Relaxed structures: ZrMo2O8

In ZrMo2O8, one Mo atom in 8 was replaced by Ta or W. All runs used one cell of 44 atoms, in which the atoms and the lattice relaxed.

ZrMo2O8 (C2/m), relaxed in r2SCAN+rVV10:
{"group": "C2/m", "cell": {"a": 9.713, "b": 6.023, "c": 5.387, "beta": 94.34}, "sites": [["Mo", "4i", 0.1549, 0.5, 0.683], ["O", "4i", 0.1119, 0.5, 0.3679], ["O", "4i", 0.1611, 0, 0.2838], ["O", "8j", 0.107, 0.2447, 0.8244], ["Zr", "2a", 0, 0, 0]]}

ZrMo2O8 (C2/m), relaxed in rVV10:
{"group": "C2/m", "cell": {"a": 9.998, "b": 6.048, "c": 5.538, "beta": 93.13}, "sites": [["Mo", "4i", 0.1619, 0.5, 0.6879], ["O", "4i", 0.125, 0.5, 0.3795], ["O", "4i", 0.1578, 0, 0.2706], ["O", "8j", 0.1035, 0.2466, 0.8215], ["Zr", "2a", 0, 0, 0]]}

Ta substituting for Mo in ZrMo2O8 (C2/m), 1 in 8, spin-polarized, relaxed in r2SCAN+rVV10:
44
Lattice="-0.226 5.8685 5.7269 -0.226 -5.8685 5.7269 9.9137 0 -0.0334" pbc="T T T"
Zr 0.161 0 0.439
O 1.65 0 1.819
Ta 3.496 0 1.925
O 5.709 0 2.191
O 8.419 -3.458 3.347
O 8.419 3.458 3.347
O 3.716 0 3.906
Mo 6.243 0 3.868
O 8.013 0 3.855
Mo 1.464 -3.082 3.955
Mo 1.464 3.082 3.955
O 3.209 -2.744 4.252
O 0.605 -1.549 4.265
O 0.605 1.549 4.265
O 3.209 2.744 4.252
O 5.674 -4.419 4.602
O 5.674 4.419 4.602
O 5.834 -1.505 4.707
O 5.834 1.505 4.707
O 0.888 -4.402 5.01
O 0.888 4.402 5.01
Zr 9.609 0 5.273
Zr 4.706 -2.973 5.723
Zr 4.706 2.973 5.723
O 8.609 -1.448 6.37
O 8.609 1.448 6.37
O 1.309 0 6.55
O 3.589 -4.323 6.715
O 3.589 4.323 6.715
O 3.828 -1.449 6.836
O 3.828 1.449 6.836
O 8.827 -4.322 7.092
O 6.265 -3.028 7.108
O 6.265 3.028 7.108
O 8.827 4.322 7.092
Mo 2.917 0 7.334
Mo 8.008 -2.771 7.418
Mo 8.008 2.771 7.418
O 1.056 -2.4 8.033
O 1.056 2.4 8.033
O 6.49 0 8.102
O 2.775 0 9.033
Mo 6.367 0 9.803
O 7.97 0 10.556

Ta substituting for Mo in ZrMo2O8 (C2/m), 1 in 8, spin-polarized, relaxed in rVV10 (doubtful: the cells may differ in a second way, such as a distortion that only some of them made, so their differences needn't come from the stated change):
44
Lattice="-0.225 5.9454 5.7816 -0.225 -5.9454 5.7816 10.0351 0 -0.0272" pbc="T T T"
Zr 0.148 0 0.443
O 1.672 0 1.816
Ta 3.54 0 1.945
O 5.854 0 2.163
O 8.508 -3.485 3.401
O 8.508 3.485 3.401
O 3.845 0 3.886
Mo 6.307 0 3.879
O 8.106 0 3.934
Mo 1.472 -3.12 4.001
Mo 1.472 3.12 4.001
O 3.239 -2.805 4.309
O 0.616 -1.561 4.319
O 0.616 1.561 4.319
O 3.239 2.805 4.309
O 5.734 -4.48 4.654
O 5.899 -1.54 4.716
O 5.899 1.54 4.716
O 5.734 4.48 4.654
O 0.881 -4.461 5.056
O 0.881 4.461 5.056
Zr 9.723 0 5.344
Zr 4.772 -3.003 5.774
Zr 4.772 3.003 5.774
O 8.735 -1.468 6.461
O 8.735 1.468 6.461
O 1.329 0 6.627
O 3.667 -4.359 6.81
O 3.667 4.359 6.81
O 3.881 -1.464 6.896
O 3.881 1.464 6.896
O 8.932 -4.388 7.172
O 6.351 -3.05 7.167
O 6.351 3.05 7.167
O 8.932 4.388 7.172
Mo 2.961 0 7.405
Mo 8.111 -2.813 7.502
Mo 8.111 2.813 7.502
O 1.064 -2.444 8.111
O 1.064 2.444 8.111
O 6.559 0 8.182
O 2.823 0 9.128
Mo 6.44 0 9.904
O 8.068 0 10.656

W substituting for Mo in ZrMo2O8 (C2/m), 1 in 8, relaxed in r2SCAN+rVV10:
44
Lattice="-0.2105 5.9002 5.6944 -0.2105 -5.9002 5.6944 9.94 0 -0.0045" pbc="T T T"
Zr 0.087 0 0.419
O 1.701 0 1.757
W 3.486 0 1.913
O 5.877 0 2.109
O 8.439 -3.483 3.378
O 8.439 3.483 3.378
O 3.765 0 3.637
Mo 6.263 0 3.804
O 8.039 0 3.898
Mo 1.462 -3.119 3.954
Mo 1.462 3.119 3.954
O 3.199 -2.902 4.309
O 0.657 -1.548 4.252
O 0.657 1.548 4.252
O 3.199 2.902 4.309
O 5.679 -4.449 4.597
O 5.825 -1.52 4.63
O 5.825 1.52 4.63
O 5.679 4.449 4.597
O 0.83 -4.436 4.985
O 0.83 4.436 4.985
Zr 9.654 0 5.261
Zr 4.754 -2.951 5.698
Zr 4.754 2.951 5.698
O 8.685 -1.463 6.378
O 8.685 1.463 6.378
O 1.318 0 6.542
O 3.705 -4.352 6.789
O 3.84 -1.449 6.795
O 3.84 1.449 6.795
O 3.705 4.352 6.789
O 8.868 -4.351 7.118
O 6.325 -3.007 7.074
O 6.325 3.007 7.074
O 8.868 4.351 7.118
Mo 2.929 0 7.307
Mo 8.062 -2.781 7.416
Mo 8.062 2.781 7.416
O 1.092 -2.42 7.991
O 1.092 2.42 7.991
O 6.505 0 8.073
O 2.797 0 9.006
Mo 6.376 0 9.771
O 7.986 0 10.532

W substituting for Mo in ZrMo2O8 (C2/m), 1 in 8, relaxed in rVV10 (doubtful: the cells may differ in a second way, such as a distortion that only some of them made, so their differences needn't come from the stated change):
44
Lattice="-0.1847 5.9573 5.7724 -0.1847 -5.9573 5.7724 10.1084 0 0.0468" pbc="T T T"
Zr 0.056 0 0.39
O 1.69 0 1.733
W 3.492 0 1.939
O 6.069 0 2.205
O 8.549 -3.491 3.466
O 8.549 3.491 3.466
O 3.754 0 3.678
Mo 6.451 0 3.909
Mo 1.528 -3.142 4.022
O 8.247 0 4.041
Mo 1.528 3.142 4.022
O 0.706 -1.557 4.326
O 0.706 1.557 4.326
O 3.278 -2.942 4.422
O 3.278 2.942 4.422
O 5.789 -4.491 4.683
O 5.929 -1.529 4.716
O 5.929 1.529 4.716
O 5.789 4.491 4.683
O 0.838 -4.48 5.023
O 0.838 4.48 5.023
Zr 9.875 0 5.413
Zr 4.866 -2.978 5.802
Zr 4.866 2.978 5.802
O 8.895 -1.477 6.543
O 8.895 1.477 6.543
O 1.391 0 6.654
O 3.827 -4.4 6.916
O 3.947 -1.463 6.915
O 3.947 1.463 6.915
O 3.827 4.4 6.916
O 6.467 -3.025 7.172
O 6.467 3.025 7.172
O 9.04 -4.399 7.25
O 9.04 4.399 7.25
Mo 3.021 0 7.431
Mo 8.219 -2.815 7.555
Mo 8.219 2.815 7.555
O 1.207 -2.471 8.11
O 1.207 2.471 8.11
O 6.657 0 8.212
O 2.886 0 9.151
Mo 6.525 0 9.932
O 8.155 0 10.705
